Computed properties of CsRbO6Cl2 (R3m)

CsRbO6Cl2 was built from RbO3Cl (R3m) by replacing 50% of the Rb by Cs in an ordered pattern.

VASP relaxed the cell in PBE, with PBE PAW potentials (O, Cl, Rb_sv, Cs_sv), a 520 eV cutoff, Gaussian smearing of 0.02 eV. That geometry also served for G0W0@PBEsol (VASP) and LAK (VASP). A copy was also relaxed with the machine-learned potential SevenNet-0.

Computing times, on virtual CPUs of a shared server
Method | k-points | One run
PBE (VASP) | 5×5×5 | not given
LAK (VASP) | 5×5×5 | not given
HSE06@PBE (GPAW) | 3×3×3 | 2.3 min on 4 CPUs
G0W0@PBEsol (VASP) | 2×2×2 | not given
SevenNet-0 | n/a | under 1 s on 1 CPU
One run is the wall time to compute the 10-atom cell from scratch, at fixed geometry with those k-points, plus any analysis of its bands, orbitals and charges, which differs between methods.

The G0W0@PBEsol gap is rough, as its k-mesh is coarse.

data_CsRbO6Cl2
_symmetry_space_group_name_H-M 'R3m'
_symmetry_Int_Tables_number 160
_cell_length_a 6.238
_cell_length_b 6.238
_cell_length_c 18.684
_cell_angle_alpha 90
_cell_angle_beta 90
_cell_angle_gamma 120
loop_
_atom_site_label
_atom_site_fract_x
_atom_site_fract_y
_atom_site_fract_z
O1 0.537 0.074 0.0534
O2 0.2593 0.1296 0.2279
Cl1 0 0 0.7502
Cl2 0 0 0.2582
Cs1 0 0 0.5147
Rb1 0 0 0.009

Cl has 3 O at 1.51 Å.

Property | Method and value
Band gap (eV) | PBE gives 5.42, G0W0@PBEsol gives 8.42, LAK gives 5.92
Formation energy (eV/atom) | PBE gives −0.756, SevenNet-0 gives −0.791
Volume per atom (Å³) | PBE gives 20.99, SevenNet-0 gives 20.52
Mean static permittivity | PBE gives 5.9
Bulk modulus (GPa) | PBE gives 9, SevenNet-0 gives 13
Harmonic-mean electron mass (m_e) | PBE gives 1.707, LAK gives 1.509
Harmonic-mean hole mass (m_e) | LAK gives 4.31
Long-wavelength refractive index | PBE gives 1.52

In PBE the gap is direct in this ordered cell; the valence edge is mainly O p; the conduction edge is mainly O p and Cl p.

At 0 K, PBE finds no imaginary vibration at the zone centre.